Relaxed structures: K2ReCl6

A uniaxial stress strained K2ReCl6 along [001]. Positive strain is tensile. The atoms and the rest of the lattice relaxed, so that the only stress is the imposed one.

K2ReCl6 (Fm-3m), spin-polarized, not the ground state, unstable to distortion according to a learned potential, relaxed in HSE06 (VASP):
{"group": "Fm-3m", "cell": {"a": 9.99}, "sites": [["Cl", "24e", 0, 0, 0.2357], ["K", "8c", 0.25, 0.25, 0.25], ["Re", "4a", 0, 0, 0]]}

K2ReCl6 (Fm-3m), -1.5% uniaxial strain along [001], spin-polarized, not the ground state, relaxed in HSE06 (VASP):
{"group": "I4/mmm", "cell": {"a": 7.103, "c": 9.846}, "sites": [["Cl", "4e", 0, 0, 0.2389], ["Cl", "8h", 0.2346, 0.2346, 0], ["K", "4d", 0, 0.5, 0.25], ["Re", "2a", 0, 0, 0]]}

K2ReCl6 (Fm-3m), -1.5% uniaxial strain along [001], spin-polarized, not the ground state, relaxed in PBEsol (VASP):
{"group": "I4/mmm", "cell": {"a": 6.947, "c": 9.628}, "sites": [["Cl", "4e", 0, 0, 0.2436], ["Cl", "8h", 0.2392, 0.2392, 0], ["K", "4d", 0, 0.5, 0.25], ["Re", "2a", 0, 0, 0]]}

K2ReCl6 (Fm-3m), -1.5% uniaxial strain along [001], spin-polarized, not the ground state, relaxed in r2SCAN (VASP):
{"group": "I4/mmm", "cell": {"a": 6.999, "c": 9.7}, "sites": [["Cl", "4e", 0, 0, 0.2433], ["Cl", "8h", 0.239, 0.239, 0], ["K", "4d", 0, 0.5, 0.25], ["Re", "2a", 0, 0, 0]]}

K2ReCl6 (Fm-3m), +1.5% uniaxial strain along [001], spin-polarized, not the ground state, relaxed in HSE06 (VASP):
{"group": "I4/mmm", "cell": {"a": 7.033, "c": 10.145}, "sites": [["Cl", "4e", 0, 0, 0.2324], ["Cl", "8h", 0.2367, 0.2367, 0], ["K", "4d", 0, 0.5, 0.25], ["Re", "2a", 0, 0, 0]]}

K2ReCl6 (Fm-3m), +1.5% uniaxial strain along [001], spin-polarized, not the ground state, relaxed in PBEsol (VASP):
{"group": "I4/mmm", "cell": {"a": 6.881, "c": 9.921}, "sites": [["Cl", "4e", 0, 0, 0.2371], ["Cl", "8h", 0.2413, 0.2413, 0], ["K", "4d", 0, 0.5, 0.25], ["Re", "2a", 0, 0, 0]]}

K2ReCl6 (Fm-3m), +1.5% uniaxial strain along [001], spin-polarized, not the ground state, relaxed in r2SCAN (VASP):
{"group": "I4/mmm", "cell": {"a": 6.932, "c": 9.995}, "sites": [["Cl", "4e", 0, 0, 0.2369], ["Cl", "8h", 0.2411, 0.2411, 0], ["K", "4d", 0, 0.5, 0.25], ["Re", "2a", 0, 0, 0]]}

K2ReCl6 (Fm-3m), +3% uniaxial strain along [001], spin-polarized, not the ground state, relaxed in HSE06 (VASP):
{"group": "I4/mmm", "cell": {"a": 7.008, "c": 10.295}, "sites": [["Cl", "4e", 0, 0, 0.2294], ["Cl", "8h", 0.2374, 0.2374, 0], ["K", "4d", 0, 0.5, 0.25], ["Re", "2a", 0, 0, 0]]}

K2ReCl6 (Fm-3m), +3% uniaxial strain along [001], spin-polarized, not the ground state, relaxed in PBEsol (VASP):
{"group": "I4/mmm", "cell": {"a": 6.853, "c": 10.068}, "sites": [["Cl", "4e", 0, 0, 0.234], ["Cl", "8h", 0.2421, 0.2421, 0], ["K", "4d", 0, 0.5, 0.25], ["Re", "2a", 0, 0, 0]]}

K2ReCl6 (Fm-3m), +3% uniaxial strain along [001], spin-polarized, not the ground state, relaxed in r2SCAN (VASP):
{"group": "I4/mmm", "cell": {"a": 6.905, "c": 10.143}, "sites": [["Cl", "4e", 0, 0, 0.2339], ["Cl", "8h", 0.2419, 0.2419, 0], ["K", "4d", 0, 0.5, 0.25], ["Re", "2a", 0, 0, 0]]}

K2ReCl6 (Fm-3m), +3% uniaxial strain along [001], other dimensions held, spin-polarized, not the ground state, relaxed in HSE06 (VASP):
{"group": "I4/mmm", "cell": {"a": 7.068, "c": 10.295}, "sites": [["Cl", "4e", 0, 0, 0.2294], ["Cl", "8h", 0.2356, 0.2356, 0], ["K", "4d", 0, 0.5, 0.25], ["Re", "2a", 0, 0, 0]]}

K2ReCl6 (Fm-3m), +3% uniaxial strain along [001], other dimensions held, spin-polarized, not the ground state, relaxed in PBEsol (VASP):
{"group": "I4/mmm", "cell": {"a": 6.912, "c": 10.068}, "sites": [["Cl", "4e", 0, 0, 0.234], ["Cl", "8h", 0.2403, 0.2403, 0], ["K", "4d", 0, 0.5, 0.25], ["Re", "2a", 0, 0, 0]]}

K2ReCl6 (Fm-3m), +3% uniaxial strain along [001], other dimensions held, spin-polarized, not the ground state, relaxed in r2SCAN (VASP):
{"group": "I4/mmm", "cell": {"a": 6.963, "c": 10.143}, "sites": [["Cl", "4e", 0, 0, 0.2339], ["Cl", "8h", 0.2401, 0.2401, 0], ["K", "4d", 0, 0.5, 0.25], ["Re", "2a", 0, 0, 0]]}
